Crystal record: HfRhPtIn (I-4m2)

This crystal was built from ScRhPtIn (I-4m2) by replacing Sc by Hf.

r2SCAN: meta-GGA DFT, gave the structure
PBEsol: plane-wave DFT, relaxed for itself

Computing times, on virtual CPUs of a shared AMD EPYC server
Method | k-points | One run
r2SCAN | 12×12×12 | 2.1 min on 1 CPU
PBEsol | 12×12×12 | 67 s on 1 CPU
r2SCAN+SOC | 12×12×12 | 1.8 min on 2 CPUs
HSE06 | 10×10×10 | 62 s on 8 CPUs
HSE12s | 10×10×10 | 91 s on 8 CPUs
PBEsol+DMFT (w2dynamics) | 14×14×14 | not given
One run is the wall time to compute the 4-atom cell from scratch, at fixed geometry with those k-points, plus any analysis of its bands, orbitals and charges, which differs between methods. DMFT's k-points and times are for primitive cells, which can have fewer atoms, and one run covers its bands and all the iterations of its loop.

The plasma energy is the unscreened one, from the bands' slopes on the Fermi surface, which was sampled on a fine grid of its own, and not on the k-mesh. It is not the plasmon's energy, which is shifted by transitions between bands. Among metals that have been measured, Drude fits to optical data mostly come within 10% of such values for simple and noble metals. They are up to about 40% lower for transition metals and their compounds, and lower still for strongly correlated ones. The mean over directions is a root mean square. Spin-orbit coupling can matter with Hf and Pt: in tests on metals with 5d elements, it lowered the plasma energy by 5% typically and 17% at most. The resistivity is only the part that phonons cause in a perfect, ordered crystal, by the Boltzmann equation with harmonic phonons and no thermal expansion. In tests, half of 74 compounds measured 1.1 to 2 times r2SCAN's value, or 1.2 to 2.1 times PBEsol's, in part from their defects. A quarter measured more, carbides often several times as much, and a few about a third less than was computed. Spin-orbit coupling is left out, and can matter with Hf or Pt: in tests with Ta, W, Re, Ir and Pt, leaving it out put the resistivity 4 to 36% low. The mean over directions is the inverse of the mean conductivity, and is near a polycrystal's value.

Tetragonal, I-4m2 (No. 119), with a = 4.232 Å, c = 7.606 Å
Hf 2a (0, 0, 0)
Rh 2d (1/2, 0, 1/4)
In 2b (0, 0, 1/2)
Pt 2c (0, 1/2, 1/4)

Property | r2SCAN | PBEsol
Formation energy (eV/atom) | −0.873 | −0.796
Volume per atom (Å³) | 17.02 | 16.73
Resistivity from phonons at 300 K (mean over directions), in μΩ cm | 30.0 | 28.1
Drude plasma energy (mean over directions), in eV | 2.27 | 2.18

It has no band gap in r2SCAN. It has none in HSE06 or HSE12s either. Dynamical mean-field theory (PBEsol+DMFT in w2dynamics; U = 4.5 eV and J = 0.67 eV on Rh d) describes the paramagnet at 600 K. Such results depend on U and J. The paramagnet is a Fermi liquid. It has a mass enhancement of 1.0 and no large unscreened d moment.

At 0 K, r2SCAN finds no imaginary vibration in a supercell of 256 atoms.